Computed properties of YbCu2Ga2 (I4/mmm)

This crystal was modelled from YbCu2Si2 (I4/mmm) by replacing Si by Ga.

Our DFT code relaxed the cell in r2SCAN, with our DFT code's soft PAW datasets, plane waves to 500 eV, Gaussian smearing of 0.1 eV. A copy was also relaxed with the hybrid HSE06 (our DFT code), PBEsol (our DFT code) and r2SCAN+SOC (our DFT code).

Computing times, on virtual CPUs of a shared AMD EPYC server
Method | k-points | One run
r2SCAN (our DFT code) | 11×11×11 | 1.7 min on 1 CPU
PBEsol (our DFT code) | 11×11×11 | 63 s on 1 CPU
r2SCAN+SOC (our DFT code) | 11×11×11 | 1.9 min on 4 CPUs
MS-PBEl (VASP) | 11×11×11 | not given
HSE06 (our DFT code) | 9×9×9 | 2.1 min on 8 CPUs
One run is the wall time to compute the 5-atom cell from scratch, at fixed geometry with those k-points, plus any analysis of its bands, orbitals and charges, which differs between methods.

HSE06 tends to make a metal's bands too wide and its moments too large, so a GGA is often nearer to measurement. The density of states is a broadened average over interpolated bands, and can be 20% or more from the value at the Fermi level itself. A review of the runs doubts the density of states from PBEsol (our DFT code), r2SCAN (our DFT code) and r2SCAN+SOC (our DFT code), as the average over energy may be far from the value at the Fermi level itself, and can even change the other way.

Property | r2SCAN | HSE06 | PBEsol | r2SCAN+SOC
Formation energy (eV/atom) | −0.389 | −0.305 | −0.355 | −0.398
Volume per atom (Å³) | 17.02 | 18.21 | 16.67 | 16.94
Bulk modulus (GPa) | 86 | n/a | 88 | n/a
Density of states at E_F (states/eV per atom) | 1.43 | 0.33 | 1.35 | 2.16
Shear modulus (GPa) | 25 | n/a | 23 | n/a
Debye temperature from elasticity (K) | 222 | n/a | 214 | n/a
Highest phonon at Γ (cm⁻¹) | n/a | n/a | 228 | n/a

It has no band gap in r2SCAN, and the states at the Fermi level are mainly Yb f. It has none in HSE06 either.

At 0 K, PBEsol finds no imaginary vibration at the zone centre.

The crystal is tetragonal (I4/mmm). Its primitive cell in extended XYZ format, in Å:
5
Lattice="-4.1199 0 0 0 4.1199 0 2.06 -2.06 -5.015" pbc="T T T"
Ga -2.06 2.06 -1.252
Ga 0 0 -3.763
Cu -2.06 0 -2.507
Cu 0 2.06 -2.507
Yb 0 0 0